Monoclinic Ru7Ni3 from first principles

Ru7Ni3 was derived from Fe7Ni3 (C2/m) by replacing Fe by Ru.

Our DFT code relaxed the cell in PBEsol, with our DFT code's soft PAW datasets, plane waves to 420 eV, Gaussian smearing of 0.1 eV. That geometry also served for the hybrid HSE06 (our DFT code) and GAM (VASP). A copy was also relaxed with the machine-learned potential SevenNet-l3i5.

Computing times, on virtual CPUs of a shared AMD EPYC server
Method | k-points | One run
PBEsol (our DFT code) | 10×7×10 | 2.2 min on 1 CPU
GAM (VASP) | 10×7×10 | not given
r2SCAN (GPAW) | 10×7×10 | not given
HSE06 (our DFT code) | 10×7×10 | 98 s on 16 CPUs
SevenNet-l3i5 | n/a | under 1 s on 1 CPU
One run is the wall time to compute the 10-atom cell from scratch, at fixed geometry with those k-points, plus any analysis of its bands, orbitals and charges, which differs between methods.

The properties listed below are for a state with no moment on Ni. HSE06 tends to make a metal's bands too wide and its moments too large, so a GGA is often nearer to measurement. GAM is a nonseparable gradient functional of the Minnesota family, made for molecules, including those with transition metals. The density of states is a broadened average over interpolated bands, and can be 20% or more from the value at the Fermi level itself.

The crystal is monoclinic (C2/m). Its primitive cell in POSCAR format:
Ru7Ni3
1.0
0 3.6876 0
5.211 0 0.0062
-1.284 -1.8438 -6.533
Ru Ni
7 3
Direct
0 0 0
0.2001 0.6042 0.4001
0.7999 0.3958 0.5999
0.3981 0.1979 0.7961
0.6019 0.8021 0.2039
0.398 0.7003 0.7961
0.602 0.2997 0.2039
0 0.5 0
0.196 0.1004 0.3919
0.804 0.8996 0.6081

Property | Method and value
Formation energy (eV/atom) | PBEsol gives 0.164, SevenNet-l3i5 gives 0.141
Volume per atom (Å³) | PBEsol gives 12.55, SevenNet-l3i5 gives 13.10
Bulk modulus (GPa) | SevenNet-l3i5 gives 247
Density of states at E_F (states/eV per atom) | PBEsol gives 1.23, HSE06 gives 0.83, GAM gives 1.35
Highest phonon at Γ (cm⁻¹) | PBEsol gives 241, SevenNet-l3i5 gives 231

It has no band gap in PBEsol, and the states at the Fermi level are mainly Ru d and Ni d. It has none in HSE06 either. r2SCAN in our DFT code has no result, as it relaxes the parent to another structure.

At 0 K, PBEsol finds no imaginary vibration at the zone centre. In PBEsol it is unstable against its elements.